Relaxed structures: Ga4As3Sb

In Ga4As3Sb, one Ga atom in 16 (site 8 of 8) was replaced by Si, Fe or Sn. All runs used one cell of 32 atoms, in which the atoms and the lattice relaxed.

Ga4As3Sb (P1), relaxed in r2SCAN:
32
Lattice="-1.7959 -4.0791 6.8353 1.7958 -4.0789 -6.8352 12.1061 2.0395 6.8298" pbc="T T T"
Ga 4.495 -4.079 -3.685
Ga 0.681 -4.079 -2.381
As 3.027 -4.079 -1.679
Ga 7.192 -4.079 -0.628
Ga 3.408 -6.119 -0.321
Ga 3.409 -2.04 -0.321
Sb 5.948 -2.039 0.339
Ga -0.284 -6.118 1.249
Ga -0.284 -2.039 1.249
Ga 10.045 -2.04 1.427
As 2.135 -6.119 1.822
As 2.135 -2.04 1.822
As 12.474 -2.039 2.043
Ga 6.208 -6.118 2.922
Ga 6.208 -2.039 2.922
Ga 2.699 -4.079 3.151
As 8.609 -2.04 3.481
As 5.114 -4.079 3.782
As 5.114 0 3.782
Ga -1.114 -4.079 4.454
Ga 9.068 -4.079 4.816
Ga 9.068 0 4.816
As 1.231 -4.08 5.157
Sb 11.597 -4.079 5.478
Sb 11.597 0 5.478
Ga 5.397 -4.079 6.207
As 7.758 -4.079 6.913
As 7.758 0 6.913
Sb 4.152 -2.039 7.174
Ga 8.25 -2.04 8.262
As 10.678 -2.039 8.878
As 6.813 -2.04 10.316

Ga4As3Sb (P1), relaxed in PBEsol:
32
Lattice="-1.7957 -4.0691 6.8326 1.7956 -4.0686 -6.8323 12.0736 2.0343 6.8187" pbc="T T T"
Ga 4.49 -4.069 -3.684
Ga 0.685 -4.068 -2.387
As 3.025 -4.07 -1.682
Ga 7.177 -4.068 -0.635
Ga 3.388 -6.104 -0.321
Ga 3.388 -2.035 -0.321
Sb 5.925 -2.033 0.336
Ga -0.281 -6.103 1.252
Ga -0.281 -2.034 1.252
Ga 10.015 -2.035 1.42
As 2.131 -6.104 1.823
As 2.131 -2.035 1.823
As 12.438 -2.034 2.03
Ga 6.197 -6.103 2.915
Ga 6.197 -2.034 2.915
Ga 2.695 -4.069 3.148
As 8.593 -2.035 3.475
As 5.103 -4.068 3.776
As 5.103 0 3.776
Ga -1.111 -4.068 4.445
Ga 9.042 -4.07 4.81
Ga 9.042 -0.001 4.81
As 1.229 -4.07 5.151
Sb 11.568 -4.068 5.474
Sb 11.568 0.001 5.474
Ga 5.381 -4.068 6.198
As 7.736 -4.07 6.905
As 7.736 -0.001 6.905
Sb 4.13 -2.034 7.168
Ga 8.219 -2.035 8.253
As 10.643 -2.034 8.862
As 6.797 -2.036 10.307

Ga4As3Sb (P1), relaxed in r2SCAN+rVV10:
32
Lattice="-1.7885 -4.0623 6.8069 1.7886 -4.0621 -6.8068 12.0625 2.031 6.8029" pbc="T T T"
Ga 4.481 -4.062 -3.668
Ga 0.68 -4.062 -2.373
As 3.017 -4.063 -1.672
Ga 7.168 -4.062 -0.624
Ga 3.393 -6.094 -0.318
Ga 3.393 -2.031 -0.319
Sb 5.923 -2.031 0.337
Ga -0.282 -6.093 1.245
Ga -0.282 -2.031 1.245
Ga 10.009 -2.031 1.423
As 2.127 -6.094 1.816
As 2.127 -2.031 1.816
As 12.427 -2.031 2.033
Ga 6.186 -6.093 2.91
Ga 6.186 -2.031 2.91
Ga 2.692 -4.062 3.139
As 8.578 -2.032 3.468
As 5.096 -4.062 3.766
As 5.096 0 3.766
Ga -1.108 -4.062 4.434
Ga 9.035 -4.062 4.797
Ga 9.035 0 4.797
As 1.228 -4.063 5.135
Sb 11.555 -4.062 5.457
Sb 11.555 0 5.457
Ga 5.379 -4.062 6.183
As 7.731 -4.063 6.887
As 7.731 0 6.887
Sb 4.134 -2.031 7.144
Ga 8.22 -2.031 8.23
As 10.638 -2.031 8.84
As 6.79 -2.032 10.274

Ga4As3Sb (P1), relaxed in HSE06:
32
Lattice="-1.7994 -4.089 6.852 1.7986 -4.0878 -6.8515 12.1306 2.045 6.847" pbc="T T T"
Ga 4.502 -4.088 -3.696
Ga 0.681 -4.087 -2.382
As 3.036 -4.089 -1.683
Ga 7.204 -4.086 -0.628
Ga 3.415 -6.133 -0.322
Ga 3.416 -2.045 -0.322
Sb 5.96 -2.042 0.342
Ga -0.287 -6.133 1.253
Ga -0.287 -2.045 1.253
Ga 10.064 -2.044 1.428
As 2.14 -6.133 1.825
As 2.14 -2.045 1.824
As 12.498 -2.043 2.052
Ga 6.219 -6.132 2.93
Ga 6.22 -2.044 2.93
Ga 2.703 -4.089 3.155
As 8.629 -2.044 3.489
As 5.123 -4.088 3.792
As 5.124 0.001 3.792
Ga -1.118 -4.088 4.469
Ga 9.087 -4.089 4.826
Ga 9.087 0 4.826
As 1.237 -4.09 5.169
Sb 11.62 -4.086 5.496
Sb 11.62 0.002 5.495
Ga 5.405 -4.087 6.224
As 7.775 -4.089 6.929
As 7.775 0 6.929
Sb 4.161 -2.042 7.194
Ga 8.265 -2.044 8.28
As 10.699 -2.043 8.904
As 6.83 -2.045 10.34

Ga4As3Sb (P1), relaxed in r2SCAN50:
32
Lattice="-1.7774 -4.0395 6.7705 1.7777 -4.0375 -6.7692 12.0024 2.0177 6.7693" pbc="T T T"
Ga 4.453 -4.038 -3.652
Ga 0.674 -4.038 -2.35
As 3.004 -4.039 -1.662
Ga 7.128 -4.038 -0.617
Ga 3.38 -6.058 -0.318
Ga 3.38 -2.02 -0.318
Sb 5.895 -2.018 0.341
Ga -0.283 -6.058 1.242
Ga -0.283 -2.019 1.241
Ga 9.959 -2.02 1.411
As 2.118 -6.059 1.803
As 2.118 -2.021 1.802
As 12.364 -2.019 2.035
Ga 6.155 -6.058 2.899
Ga 6.154 -2.02 2.899
Ga 2.676 -4.039 3.118
As 8.539 -2.021 3.446
As 5.068 -4.038 3.749
As 5.068 0 3.749
Ga -1.103 -4.039 4.42
Ga 8.991 -4.04 4.768
Ga 8.991 -0.001 4.767
As 1.227 -4.041 5.108
Sb 11.494 -4.039 5.437
Sb 11.494 0 5.437
Ga 5.351 -4.039 6.153
As 7.695 -4.041 6.847
As 7.695 -0.002 6.846
Sb 4.118 -2.019 7.111
Ga 8.182 -2.021 8.181
As 10.587 -2.02 8.805
As 6.762 -2.022 10.216

Si substituting for Ga (site 8 of 8) in Ga4As3Sb (P1), 1 in 16, relaxed in r2SCAN:
32
Lattice="-1.8134 -4.0853 6.8773 1.8145 -4.0881 -6.8787 12.0271 2.0432 6.8203" pbc="T T T"
Ga 4.487 -4.086 -3.73
Ga 0.659 -4.089 -2.405
As 3.017 -4.087 -1.726
Ga 7.163 -4.07 -0.655
Ga 3.382 -6.123 -0.35
Ga 3.354 -2.049 -0.349
Sb 5.9 -2.05 0.326
Ga -0.296 -6.12 1.25
Ga -0.304 -2.053 1.25
Si 9.966 -2.044 1.411
As 2.127 -6.133 1.813
As 2.117 -2.036 1.821
As 12.346 -2.044 1.982
Ga 6.154 -6.13 2.903
Ga 6.165 -2.044 2.912
Ga 2.664 -4.086 3.145
As 8.589 -2.043 3.461
As 5.088 -4.088 3.786
As 5.091 0.001 3.79
Ga -1.097 -4.085 4.487
Ga 9.027 -4.109 4.808
Ga 9.03 0.021 4.807
As 1.239 -4.083 5.176
Sb 11.542 -4.098 5.466
Sb 11.545 0.008 5.465
Ga 5.338 -4.107 6.22
As 7.722 -4.119 6.938
As 7.728 0.033 6.938
Sb 4.124 -2.04 7.189
Ga 8.195 -2.043 8.322
As 10.611 -2.045 8.899
As 6.738 -2.042 10.345

Si substituting for Ga (site 8 of 8) in Ga4As3Sb (P1), 1 in 16, relaxed in PBEsol:
32
Lattice="-1.8095 -4.0769 6.8631 1.8109 -4.0824 -6.866 11.9818 2.0404 6.802" pbc="T T T"
Ga 4.48 -4.079 -3.723
Ga 0.655 -4.083 -2.407
As 3.009 -4.08 -1.728
Ga 7.138 -4.062 -0.656
Ga 3.36 -6.11 -0.352
Ga 3.326 -2.046 -0.351
Sb 5.869 -2.05 0.321
Ga -0.294 -6.109 1.25
Ga -0.306 -2.048 1.251
Si 9.926 -2.043 1.402
As 2.123 -6.121 1.812
As 2.11 -2.03 1.821
As 12.298 -2.039 1.968
Ga 6.128 -6.119 2.89
Ga 6.146 -2.042 2.899
Ga 2.66 -4.076 3.136
As 8.564 -2.038 3.45
As 5.075 -4.081 3.775
As 5.079 -0.001 3.78
Ga -1.092 -4.077 4.474
Ga 8.996 -4.104 4.795
Ga 9 0.024 4.794
As 1.241 -4.073 5.164
Sb 11.506 -4.092 5.454
Sb 11.509 0.01 5.454
Ga 5.312 -4.102 6.207
As 7.69 -4.11 6.923
As 7.699 0.032 6.922
Sb 4.102 -2.036 7.169
Ga 8.157 -2.039 8.303
As 10.567 -2.04 8.873
As 6.709 -2.036 10.321

Si substituting for Ga (site 8 of 8) in Ga4As3Sb (P1), 1 in 16, relaxed in r2SCAN+rVV10:
32
Lattice="-1.8063 -4.0675 6.8493 1.8077 -4.0706 -6.8508 11.9828 2.034 6.7931" pbc="T T T"
Ga 4.475 -4.069 -3.713
Ga 0.657 -4.072 -2.399
As 3.006 -4.07 -1.721
Ga 7.14 -4.052 -0.652
Ga 3.367 -6.096 -0.349
Ga 3.339 -2.041 -0.347
Sb 5.876 -2.042 0.325
Ga -0.293 -6.095 1.247
Ga -0.302 -2.044 1.247
Si 9.927 -2.035 1.406
As 2.12 -6.107 1.807
As 2.109 -2.027 1.815
As 12.299 -2.036 1.972
Ga 6.131 -6.103 2.891
Ga 6.144 -2.036 2.901
Ga 2.658 -4.068 3.132
As 8.558 -2.035 3.449
As 5.07 -4.07 3.77
As 5.074 0.001 3.774
Ga -1.092 -4.067 4.466
Ga 8.994 -4.092 4.79
Ga 8.997 0.021 4.789
As 1.236 -4.066 5.154
Sb 11.5 -4.081 5.445
Sb 11.502 0.008 5.444
Ga 5.319 -4.089 6.195
As 7.692 -4.1 6.911
As 7.701 0.031 6.911
Sb 4.106 -2.031 7.159
Ga 8.165 -2.035 8.289
As 10.571 -2.037 8.861
As 6.712 -2.033 10.303

Si substituting for Ga (site 8 of 8) in Ga4As3Sb (P1), 1 in 16, relaxed in HSE06:
32
Lattice="-1.809 -4.0961 6.8789 1.8092 -4.1068 -6.8852 12.0489 2.0558 6.8397" pbc="T T T"
Ga 4.489 -4.102 -3.728
Ga 0.652 -4.104 -2.408
As 3.016 -4.101 -1.719
Ga 7.178 -4.092 -0.652
Ga 3.385 -6.144 -0.343
Ga 3.369 -2.056 -0.34
Sb 5.922 -2.059 0.33
Ga -0.307 -6.144 1.246
Ga -0.314 -2.056 1.248
Si 9.968 -2.057 1.399
As 2.121 -6.155 1.82
As 2.114 -2.039 1.826
As 12.355 -2.048 1.997
Ga 6.174 -6.148 2.912
Ga 6.188 -2.048 2.92
Ga 2.672 -4.097 3.149
As 8.614 -2.043 3.474
As 5.101 -4.097 3.79
As 5.105 0.002 3.795
Ga -1.098 -4.097 4.49
Ga 9.04 -4.114 4.817
Ga 9.041 0.017 4.818
As 1.245 -4.094 5.187
Sb 11.559 -4.108 5.48
Sb 11.56 0.013 5.481
Ga 5.353 -4.111 6.23
As 7.75 0.025 6.948
As 7.739 -4.121 6.951
Sb 4.136 -2.043 7.202
Ga 8.21 -2.048 8.312
As 10.626 -2.046 8.917
As 6.767 -2.041 10.361

Fe substituting for Ga (site 8 of 8) in Ga4As3Sb (P1), 1 in 16, spin-polarized, relaxed in r2SCAN:
32
Lattice="-1.8013 -4.038 6.8615 1.8012 -4.0376 -6.8614 12.1369 2.019 6.8545" pbc="T T T"
Ga 4.511 -4.037 -3.703
Ga 0.714 -4.037 -2.415
As 3.046 -4.036 -1.692
Ga 7.252 -4.047 -0.651
Ga 3.416 -6.06 -0.317
Ga 3.431 -2.016 -0.313
Sb 5.967 -2.016 0.353
Ga -0.282 -6.074 1.27
Ga -0.278 -2.001 1.271
Fe 10.067 -2.02 1.458
As 2.141 -6.055 1.82
As 2.145 -2.021 1.82
As 12.456 -2.019 2.051
Ga 6.249 -6.057 2.937
Ga 6.247 -2.019 2.948
Ga 2.709 -4.038 3.162
As 8.641 -2.019 3.462
As 5.119 -4.04 3.796
As 5.12 0.002 3.795
Ga -1.122 -4.038 4.46
Ga 9.059 -4.012 4.839
Ga 9.058 -0.025 4.839
As 1.227 -4.04 5.162
Sb 11.601 -4.028 5.518
Sb 11.6 -0.009 5.519
Ga 5.456 -4.028 6.212
As 7.781 -4.077 6.941
As 7.776 0.038 6.94
Sb 4.152 -2.021 7.212
Ga 8.254 -2.019 8.268
As 10.691 -2.018 8.912
As 6.845 -2.019 10.35

Fe substituting for Ga (site 8 of 8) in Ga4As3Sb (P1), 1 in 16, spin-polarized, relaxed in PBEsol:
32
Lattice="-1.785 -4.0308 6.7968 1.7874 -4.0428 -6.8034 12.0901 2.0203 6.8093" pbc="T T T"
Ga 4.504 -4.041 -3.666
Ga 0.704 -4.036 -2.411
As 3.029 -4.036 -1.677
Ga 7.228 -4.039 -0.623
Ga 3.398 -6.06 -0.318
Ga 3.404 -2.017 -0.309
As 9.547 -3.95 0.128
Sb 5.932 -2.018 0.35
Ga -0.284 -6.078 1.264
Ga -0.283 -1.994 1.266
Fe 10.024 -2.02 1.438
As 2.134 -6.054 1.811
As 2.133 -2.017 1.816
As 12.326 -2.024 2.006
Ga 6.229 -6.053 2.914
Ga 6.237 -2.018 2.932
Ga 2.709 -4.036 3.137
As 8.641 -2.018 3.385
As 5.112 -4.038 3.767
As 5.115 0.003 3.769
Ga -1.115 -4.032 4.417
Ga 9.032 -4.019 4.799
Ga 9.025 -0.023 4.804
As 1.228 -4.034 5.121
Sb 11.563 -4.026 5.47
Sb 11.559 -0.01 5.473
Ga 5.443 -4.027 6.178
As 7.76 -4.124 6.929
Sb 4.146 -2.013 7.144
Ga 8.223 -2.015 8.194
As 10.649 -2.016 8.831
As 6.829 -2.013 10.268

Fe substituting for Ga (site 8 of 8) in Ga4As3Sb (P1), 1 in 16, spin-polarized, relaxed in r2SCAN+rVV10:
32
Lattice="-1.7952 -4.0184 6.8358 1.7948 -4.0166 -6.835 12.0977 2.0086 6.829" pbc="T T T"
Ga 4.499 -4.016 -3.688
Ga 0.715 -4.016 -2.41
As 3.038 -4.016 -1.686
Ga 7.231 -4.028 -0.648
Ga 3.4 -6.03 -0.315
Ga 3.417 -2.005 -0.312
Sb 5.944 -2.006 0.352
Ga -0.28 -6.044 1.268
Ga -0.275 -1.991 1.269
Fe 10.032 -2.01 1.456
As 2.133 -6.024 1.814
As 2.138 -2.011 1.813
As 12.411 -2.009 2.041
Ga 6.232 -6.026 2.927
Ga 6.228 -2.009 2.936
Ga 2.702 -4.018 3.151
As 8.612 -2.01 3.446
As 5.102 -4.02 3.783
As 5.103 0.002 3.781
Ga -1.118 -4.018 4.442
Ga 9.029 -3.992 4.823
Ga 9.028 -0.026 4.822
As 1.223 -4.02 5.141
Sb 11.562 -4.006 5.5
Sb 11.561 -0.011 5.501
Ga 5.443 -4.007 6.189
As 7.756 -4.06 6.917
As 7.752 0.04 6.916
Sb 4.134 -2.011 7.187
Ga 8.227 -2.009 8.236
As 10.653 -2.008 8.878
As 6.825 -2.01 10.31

Sn substituting for Ga (site 8 of 8) in Ga4As3Sb (P1), 1 in 16, relaxed in r2SCAN:
32
Lattice="-1.8263 -4.1221 6.9168 1.8289 -4.1078 -6.9076 12.1247 2.0459 6.8533" pbc="T T T"
Ga 4.493 -4.107 -3.744
Ga 0.721 -4.111 -2.379
As 3.071 -4.113 -1.69
Ga 7.172 -4.127 -0.679
Ga 3.409 -6.175 -0.335
Ga 3.436 -2.055 -0.332
Sb 5.996 -2.054 0.34
Ga -0.257 -6.145 1.254
Ga -0.242 -2.097 1.252
Sn 10.046 -2.043 1.432
As 2.154 -6.172 1.83
As 2.173 -2.071 1.833
As 12.659 -2.071 2.039
Ga 6.203 -6.182 2.936
Ga 6.144 -2.064 2.955
Ga 2.679 -4.128 3.172
As 8.525 -2.071 3.634
As 5.098 -4.139 3.799
As 5.089 0.007 3.795
Ga -1.116 -4.125 4.511
Ga 9.11 -4.152 4.831
Ga 9.101 0.017 4.836
As 1.237 -4.126 5.211
Sb 11.643 -4.127 5.488
Sb 11.638 -0.01 5.487
Ga 5.349 -4.105 6.231
As 7.739 -4.003 6.867
As 7.732 -0.111 6.881
Sb 4.126 -2.065 7.243
Ga 8.266 -2.06 8.344
As 10.705 -2.073 8.94
As 6.797 -2.078 10.391

Sn substituting for Ga (site 8 of 8) in Ga4As3Sb (P1), 1 in 16, relaxed in PBEsol:
32
Lattice="-1.8221 -4.1124 6.9035 1.8247 -4.101 -6.896 12.0784 2.0432 6.8365" pbc="T T T"
Ga 4.48 -4.098 -3.739
Ga 0.716 -4.103 -2.381
As 3.064 -4.103 -1.69
Ga 7.143 -4.122 -0.684
Ga 3.386 -6.161 -0.337
Ga 3.417 -2.051 -0.331
Sb 5.973 -2.052 0.337
Ga -0.26 -6.132 1.254
Ga -0.245 -2.091 1.253
Sn 9.994 -2.042 1.42
As 2.146 -6.158 1.828
As 2.165 -2.063 1.832
As 12.602 -2.065 2.025
Ga 6.179 -6.17 2.924
Ga 6.123 -2.061 2.944
Ga 2.672 -4.117 3.164
As 8.497 -2.063 3.63
As 5.083 -4.131 3.787
As 5.072 0.007 3.782
Ga -1.108 -4.117 4.502
Ga 9.082 -4.147 4.818
Ga 9.075 0.024 4.824
As 1.238 -4.116 5.201
Sb 11.607 -4.12 5.477
Sb 11.601 -0.009 5.478
Ga 5.323 -4.096 6.216
As 7.708 -3.987 6.851
As 7.701 -0.118 6.86
Sb 4.102 -2.06 7.228
Ga 8.233 -2.054 8.331
As 10.662 -2.066 8.919
As 6.771 -2.071 10.367

Sn substituting for Ga (site 8 of 8) in Ga4As3Sb (P1), 1 in 16, relaxed in r2SCAN+rVV10:
32
Lattice="-1.8194 -4.1054 6.8885 1.8223 -4.09 -6.8785 12.0766 2.0362 6.8238" pbc="T T T"
Ga 4.478 -4.089 -3.728
Ga 0.718 -4.094 -2.373
As 3.06 -4.095 -1.684
Ga 7.146 -4.11 -0.676
Ga 3.392 -6.149 -0.333
Ga 3.421 -2.047 -0.329
Sb 5.972 -2.045 0.339
Ga -0.241 -2.09 1.247
Ga -0.257 -6.119 1.25
Sn 10.003 -2.033 1.427
As 2.145 -6.147 1.824
As 2.164 -2.062 1.827
As 12.606 -2.063 2.026
Ga 6.179 -6.158 2.923
Ga 6.12 -2.057 2.943
Ga 2.671 -4.111 3.159
As 8.49 -2.063 3.622
As 5.079 -4.123 3.782
As 5.07 0.006 3.778
Ga -1.109 -4.109 4.492
Ga 9.075 -4.138 4.811
Ga 9.066 0.018 4.816
As 1.234 -4.11 5.189
Sb 11.598 -4.111 5.465
Sb 11.592 -0.012 5.463
Ga 5.329 -4.088 6.205
As 7.709 -3.984 6.84
As 7.702 -0.112 6.854
Sb 4.106 -2.056 7.212
Ga 8.233 -2.051 8.313
As 10.66 -2.066 8.9
As 6.769 -2.071 10.346

Sn substituting for Ga (site 8 of 8) in Ga4As3Sb (P1), 1 in 16, relaxed in HSE06:
32
Lattice="-1.8192 -4.1209 6.9043 1.8177 -4.1325 -6.9117 12.1716 2.0718 6.8815" pbc="T T T"
Ga 4.496 -4.119 -3.749
Ga 0.717 -4.125 -2.377
As 3.075 -4.121 -1.688
Ga 7.184 -4.158 -0.683
Ga 3.417 -6.192 -0.338
Ga 3.459 -2.059 -0.327
Sb 6.025 -2.068 0.345
Ga -0.26 -6.157 1.246
Ga -0.245 -2.085 1.253
Sn 10.071 -2.08 1.419
As 2.155 -6.175 1.825
As 2.178 -2.065 1.832
As 12.691 -2.056 2.07
Ga 6.227 -6.186 2.938
Ga 6.175 -2.058 2.964
Ga 2.698 -4.126 3.168
As 8.558 -2.048 3.634
As 5.121 -4.136 3.803
As 5.108 0.017 3.794
Ga -1.116 -4.125 4.508
Ga 9.134 -4.13 4.846
Ga 9.137 0.024 4.843
As 1.246 -4.123 5.208
Sb 11.677 -4.119 5.508
Sb 11.675 0.007 5.516
Ga 5.378 -4.101 6.238
As 7.766 -3.999 6.896
As 7.757 -0.133 6.874
Sb 4.145 -2.064 7.25
Ga 8.303 -2.057 8.351
As 10.747 -2.048 8.959
As 6.838 -2.047 10.408
